Relaxed structures: Ga7AlTe4Se4

In Ga7AlTe4Se4, one Ga atom in 21 (site 5 of 7) was replaced by Si, Ge or Pb. All runs used one cell of 48 atoms, in which the atoms and the lattice relaxed.

Ga7AlTe4Se4 (P3m1), relaxed in r2SCAN+D3(BJ):
{"group": "P3m1", "cell": {"a": 3.92, "c": 33.099}, "sites": [["Al", "1a", 0, 0, 0.7128], ["Ga", "1a", 0, 0, 0.7874], ["Ga", "1b", "1/3", "2/3", 0.0376], ["Ga", "1b", "1/3", "2/3", 0.4626], ["Ga", "1b", "1/3", "2/3", 0.5363], ["Ga", "1b", "1/3", "2/3", 0.9643], ["Ga", "1c", "2/3", "1/3", 0.2131], ["Ga", "1c", "2/3", "1/3", 0.2864], ["Se", "1a", 0, 0, 0.9316], ["Se", "1b", "1/3", "2/3", 0.1804], ["Se", "1c", "2/3", "1/3", 0.43], ["Se", "1c", "2/3", "1/3", 0.5688], ["Te", "1a", 0, 0, 0.0775], ["Te", "1b", "1/3", "2/3", 0.3263], ["Te", "1b", "1/3", "2/3", 0.6726], ["Te", "1b", "1/3", "2/3", 0.8275]]}

Ga7AlTe4Se4 (P3m1), relaxed in rVV10:
{"group": "P3m1", "cell": {"a": 4.017, "c": 32.835}, "sites": [["Al", "1a", 0, 0, 0.7119], ["Ga", "1a", 0, 0, 0.7882], ["Ga", "1b", "1/3", "2/3", 0.2115], ["Ga", "1b", "1/3", "2/3", 0.287], ["Ga", "1c", "2/3", "1/3", 0.0389], ["Ga", "1c", "2/3", "1/3", 0.4617], ["Ga", "1c", "2/3", "1/3", 0.5375], ["Ga", "1c", "2/3", "1/3", 0.9634], ["Se", "1a", 0, 0, 0.9298], ["Se", "1b", "1/3", "2/3", 0.4282], ["Se", "1b", "1/3", "2/3", 0.571], ["Se", "1c", "2/3", "1/3", 0.1778], ["Te", "1a", 0, 0, 0.0797], ["Te", "1c", "2/3", "1/3", 0.3278], ["Te", "1c", "2/3", "1/3", 0.6714], ["Te", "1c", "2/3", "1/3", 0.8293]]}

Ga7AlTe4Se4 (P3m1), relaxed in r2SCAN+rVV10:
{"group": "P3m1", "cell": {"a": 3.92, "c": 33.079}, "sites": [["Al", "1a", 0, 0, 0.2872], ["Ga", "1a", 0, 0, 0.2125], ["Ga", "1b", "1/3", "2/3", 0.7137], ["Ga", "1b", "1/3", "2/3", 0.7871], ["Ga", "1c", "2/3", "1/3", 0.0356], ["Ga", "1c", "2/3", "1/3", 0.4638], ["Ga", "1c", "2/3", "1/3", 0.5375], ["Ga", "1c", "2/3", "1/3", 0.9622], ["Se", "1a", 0, 0, 0.0684], ["Se", "1b", "1/3", "2/3", 0.4311], ["Se", "1b", "1/3", "2/3", 0.5702], ["Se", "1c", "2/3", "1/3", 0.8199], ["Te", "1a", 0, 0, 0.9222], ["Te", "1c", "2/3", "1/3", 0.1722], ["Te", "1c", "2/3", "1/3", 0.3276], ["Te", "1c", "2/3", "1/3", 0.6737]]}

Ga7AlTe4Se4 (P3m1), relaxed in HSE06+D3(BJ):
{"group": "P3m1", "cell": {"a": 3.881, "c": 32.132}, "sites": [["Al", "1a", 0, 0, 0.712], ["Ga", "1a", 0, 0, 0.7885], ["Ga", "1b", "1/3", "2/3", 0.2115], ["Ga", "1b", "1/3", "2/3", 0.287], ["Ga", "1c", "2/3", "1/3", 0.0388], ["Ga", "1c", "2/3", "1/3", 0.4615], ["Ga", "1c", "2/3", "1/3", 0.5373], ["Ga", "1c", "2/3", "1/3", 0.9634], ["Se", "1a", 0, 0, 0.9296], ["Se", "1b", "1/3", "2/3", 0.4277], ["Se", "1b", "1/3", "2/3", 0.571], ["Se", "1c", "2/3", "1/3", 0.1778], ["Te", "1a", 0, 0, 0.0801], ["Te", "1c", "2/3", "1/3", 0.3282], ["Te", "1c", "2/3", "1/3", 0.6705], ["Te", "1c", "2/3", "1/3", 0.83]]}

Si substituting for Ga (site 5 of 7) in Ga7AlTe4Se4 (P3m1), 1 in 21, relaxed in r2SCAN+D3(BJ):
{"group": "P31m", "cell": {"a": 6.783, "c": 32.923}, "sites": [["Al", "1a", 0, 0, 0.2851], ["Al", "2b", "1/3", "2/3", 0.2876], ["Ga", "2b", "1/3", "2/3", 0.2131], ["Ga", "3c", 0, 0.3333, 0.7138], ["Ga", "3c", 0, 0.3333, 0.7875], ["Ga", "3c", 0, 0.666, 0.9631], ["Ga", "3c", 0, 0.6662, 0.0368], ["Ga", "3c", 0, 0.6667, 0.4631], ["Ga", "3c", 0, 0.6667, 0.5372], ["Se", "1a", 0, 0, 0.0698], ["Se", "2b", "1/3", "2/3", 0.0703], ["Se", "3c", 0, 0.3334, 0.5697], ["Se", "3c", 0, 0.3335, 0.4301], ["Se", "3c", 0, 0.6667, 0.8204], ["Si", "1a", 0, 0, 0.21], ["Te", "1a", 0, 0, 0.9233], ["Te", "2b", "1/3", "2/3", 0.9229], ["Te", "3c", 0, 0.6667, 0.6736], ["Te", "3c", 0, 0.6706, 0.3267], ["Te", "3c", 0, 0.673, 0.1711]]}

Si substituting for Ga (site 5 of 7) in Ga7AlTe4Se4 (P3m1), 1 in 21, relaxed in rVV10:
{"group": "P31m", "cell": {"a": 6.941, "c": 32.795}, "sites": [["Al", "1a", 0, 0, 0.7142], ["Al", "2b", "1/3", "2/3", 0.7111], ["Ga", "2b", "1/3", "2/3", 0.787], ["Ga", "3c", 0, 0.3332, 0.4619], ["Ga", "3c", 0, 0.3333, 0.5379], ["Ga", "3c", 0, 0.3341, 0.9626], ["Ga", "3c", 0, 0.3343, 0.0382], ["Ga", "3c", 0, 0.6666, 0.2115], ["Ga", "3c", 0, 0.6666, 0.2872], ["Se", "1a", 0, 0, 0.9287], ["Se", "2b", "1/3", "2/3", 0.928], ["Se", "3c", 0, 0.3333, 0.1776], ["Se", "3c", 0, 0.6663, 0.572], ["Se", "3c", 0, 0.6666, 0.4283], ["Si", "1a", 0, 0, 0.7905], ["Te", "1a", 0, 0, 0.0788], ["Te", "2b", "1/3", "2/3", 0.0793], ["Te", "3c", 0, 0.3254, 0.8302], ["Te", "3c", 0, 0.3285, 0.6719], ["Te", "3c", 0, 0.3333, 0.3282]]}

Si substituting for Ga (site 5 of 7) in Ga7AlTe4Se4 (P3m1), 1 in 21, relaxed in r2SCAN+rVV10:
{"group": "P31m", "cell": {"a": 6.784, "c": 32.906}, "sites": [["Al", "1a", 0, 0, 0.7148], ["Al", "2b", "1/3", "2/3", 0.7124], ["Ga", "2b", "1/3", "2/3", 0.787], ["Ga", "3c", 0, 0.3333, 0.4628], ["Ga", "3c", 0, 0.3333, 0.537], ["Ga", "3c", 0, 0.3338, 0.9631], ["Ga", "3c", 0, 0.334, 0.0369], ["Ga", "3c", 0, 0.6667, 0.2124], ["Ga", "3c", 0, 0.6667, 0.2862], ["Se", "1a", 0, 0, 0.9301], ["Se", "2b", "1/3", "2/3", 0.9296], ["Se", "3c", 0, 0.3333, 0.1794], ["Se", "3c", 0, 0.6665, 0.57], ["Se", "3c", 0, 0.6666, 0.4301], ["Si", "1a", 0, 0, 0.7902], ["Te", "1a", 0, 0, 0.0769], ["Te", "2b", "1/3", "2/3", 0.0772], ["Te", "3c", 0, 0.3271, 0.8292], ["Te", "3c", 0, 0.3293, 0.6731], ["Te", "3c", 0, 0.3333, 0.3265]]}

Ge substituting for Ga (site 5 of 7) in Ga7AlTe4Se4 (P3m1), 1 in 21, spin-polarized, relaxed in r2SCAN+D3(BJ):
{"group": "P31m", "cell": {"a": 6.794, "c": 33.004}, "sites": [["Al", "1a", 0, 0, 0.2873], ["Al", "2b", "1/3", "2/3", 0.2873], ["Ga", "2b", "1/3", "2/3", 0.2127], ["Ga", "3c", 0, 0.3333, 0.7138], ["Ga", "3c", 0, 0.3334, 0.7874], ["Ga", "3c", 0, 0.6663, 0.9626], ["Ga", "3c", 0, 0.6666, 0.0362], ["Ga", "3c", 0, 0.6667, 0.5375], ["Ga", "3c", 0, 0.6667, 0.4636], ["Ge", "1a", 0, 0, 0.2101], ["Se", "1a", 0, 0, 0.0691], ["Se", "2b", "1/3", "2/3", 0.0693], ["Se", "3c", 0, 0.3333, 0.57], ["Se", "3c", 0, 0.3335, 0.4309], ["Se", "3c", 0, 0.6667, 0.8201], ["Te", "1a", 0, 0, 0.9228], ["Te", "2b", "1/3", "2/3", 0.9227], ["Te", "3c", 0, 0.6609, 0.1705], ["Te", "3c", 0, 0.6667, 0.6739], ["Te", "3c", 0, 0.6671, 0.3274]]}

Ge substituting for Ga (site 5 of 7) in Ga7AlTe4Se4 (P3m1), 1 in 21, spin-polarized, relaxed in rVV10:
{"group": "P31m", "cell": {"a": 6.957, "c": 32.849}, "sites": [["Al", "1a", 0, 0, 0.2886], ["Al", "2b", "1/3", "2/3", 0.2889], ["Ga", "2b", "1/3", "2/3", 0.2127], ["Ga", "3c", 0, 0.3331, 0.4625], ["Ga", "3c", 0, 0.3333, 0.5384], ["Ga", "3c", 0, 0.3334, 0.0367], ["Ga", "3c", 0, 0.3338, 0.9612], ["Ga", "3c", 0, 0.6666, 0.7129], ["Ga", "3c", 0, 0.6667, 0.7884], ["Ge", "1a", 0, 0, 0.2091], ["Se", "1a", 0, 0, 0.0707], ["Se", "2b", "1/3", "2/3", 0.0708], ["Se", "3c", 0, 0.3333, 0.8221], ["Se", "3c", 0, 0.6664, 0.4289], ["Se", "3c", 0, 0.6667, 0.5719], ["Te", "1a", 0, 0, 0.9205], ["Te", "2b", "1/3", "2/3", 0.9203], ["Te", "3c", 0, 0.3333, 0.6721], ["Te", "3c", 0, 0.3334, 0.3292], ["Te", "3c", 0, 0.3413, 0.1691]]}

Ge substituting for Ga (site 5 of 7) in Ga7AlTe4Se4 (P3m1), 1 in 21, spin-polarized, relaxed in r2SCAN+rVV10:
{"group": "P31m", "cell": {"a": 6.794, "c": 32.989}, "sites": [["Al", "1a", 0, 0, 0.7126], ["Al", "2b", "1/3", "2/3", 0.7125], ["Ga", "2b", "1/3", "2/3", 0.7873], ["Ga", "3c", 0, 0.3333, 0.2126], ["Ga", "3c", 0, 0.3333, 0.2862], ["Ga", "3c", 0, 0.6663, 0.0375], ["Ga", "3c", 0, 0.6666, 0.9638], ["Ga", "3c", 0, 0.6667, 0.4625], ["Ga", "3c", 0, 0.6667, 0.5365], ["Ge", "1a", 0, 0, 0.79], ["Se", "1a", 0, 0, 0.9308], ["Se", "2b", "1/3", "2/3", 0.9307], ["Se", "3c", 0, 0.3333, 0.4299], ["Se", "3c", 0, 0.3335, 0.5692], ["Se", "3c", 0, 0.6667, 0.1797], ["Te", "1a", 0, 0, 0.0774], ["Te", "2b", "1/3", "2/3", 0.0776], ["Te", "3c", 0, 0.661, 0.8297], ["Te", "3c", 0, 0.6667, 0.3262], ["Te", "3c", 0, 0.667, 0.6723]]}

Pb substituting for Ga (site 5 of 7) in Ga7AlTe4Se4 (P3m1), 1 in 21, spin-polarized, relaxed in r2SCAN+D3(BJ):
{"group": "P31m", "cell": {"a": 6.827, "c": 33.125}, "sites": [["Al", "1a", 0, 0, 0.296], ["Al", "2b", "1/3", "2/3", 0.2877], ["Ga", "2b", "1/3", "2/3", 0.2124], ["Ga", "3c", 0, 0.3333, 0.787], ["Ga", "3c", 0, 0.3333, 0.7137], ["Ga", "3c", 0, 0.6665, 0.5387], ["Ga", "3c", 0, 0.6667, 0.4651], ["Ga", "3c", 0, 0.6675, 0.9607], ["Ga", "3c", 0, 0.6678, 0.0341], ["Pb", "1a", 0, 0, 0.2114], ["Se", "1a", 0, 0, 0.0671], ["Se", "2b", "1/3", "2/3", 0.0663], ["Se", "3c", 0, 0.3332, 0.4328], ["Se", "3c", 0, 0.3332, 0.5708], ["Se", "3c", 0, 0.6666, 0.8193], ["Te", "1a", 0, 0, 0.921], ["Te", "2b", "1/3", "2/3", 0.9214], ["Te", "3c", 0, 0.6323, 0.1681], ["Te", "3c", 0, 0.6553, 0.3301], ["Te", "3c", 0, 0.6667, 0.6742]]}

Pb substituting for Ga (site 5 of 7) in Ga7AlTe4Se4 (P3m1), 1 in 21, spin-polarized, relaxed in rVV10:
{"group": "P31m", "cell": {"a": 6.987, "c": 32.967}, "sites": [["Al", "1a", 0, 0, 0.2972], ["Al", "2b", "1/3", "2/3", 0.2887], ["Ga", "2b", "1/3", "2/3", 0.212], ["Ga", "3c", 0, 0.3319, 0.0348], ["Ga", "3c", 0, 0.3324, 0.9595], ["Ga", "3c", 0, 0.3331, 0.464], ["Ga", "3c", 0, 0.3336, 0.5396], ["Ga", "3c", 0, 0.6667, 0.7129], ["Ga", "3c", 0, 0.6667, 0.7882], ["Pb", "1a", 0, 0, 0.2107], ["Se", "1a", 0, 0, 0.069], ["Se", "2b", "1/3", "2/3", 0.068], ["Se", "3c", 0, 0.3334, 0.8215], ["Se", "3c", 0, 0.6668, 0.4308], ["Se", "3c", 0, 0.6669, 0.5727], ["Te", "1a", 0, 0, 0.9188], ["Te", "2b", "1/3", "2/3", 0.9193], ["Te", "3c", 0, 0.3333, 0.6725], ["Te", "3c", 0, 0.3452, 0.3315], ["Te", "3c", 0, 0.3672, 0.1665]]}

Pb substituting for Ga (site 5 of 7) in Ga7AlTe4Se4 (P3m1), 1 in 21, spin-polarized, relaxed in r2SCAN+rVV10:
{"group": "P31m", "cell": {"a": 6.827, "c": 33.108}, "sites": [["Al", "1a", 0, 0, 0.7039], ["Al", "2b", "1/3", "2/3", 0.7123], ["Ga", "2b", "1/3", "2/3", 0.7878], ["Ga", "3c", 0, 0.3321, 0.9658], ["Ga", "3c", 0, 0.3324, 0.0393], ["Ga", "3c", 0, 0.3333, 0.535], ["Ga", "3c", 0, 0.3335, 0.4613], ["Ga", "3c", 0, 0.6667, 0.2863], ["Ga", "3c", 0, 0.6667, 0.213], ["Pb", "1a", 0, 0, 0.7886], ["Se", "1a", 0, 0, 0.9326], ["Se", "2b", "1/3", "2/3", 0.9335], ["Se", "3c", 0, 0.3334, 0.1805], ["Se", "3c", 0, 0.6668, 0.4291], ["Se", "3c", 0, 0.6668, 0.5674], ["Te", "1a", 0, 0, 0.0792], ["Te", "2b", "1/3", "2/3", 0.0787], ["Te", "3c", 0, 0.3333, 0.3259], ["Te", "3c", 0, 0.3449, 0.6697], ["Te", "3c", 0, 0.3672, 0.8322]]}
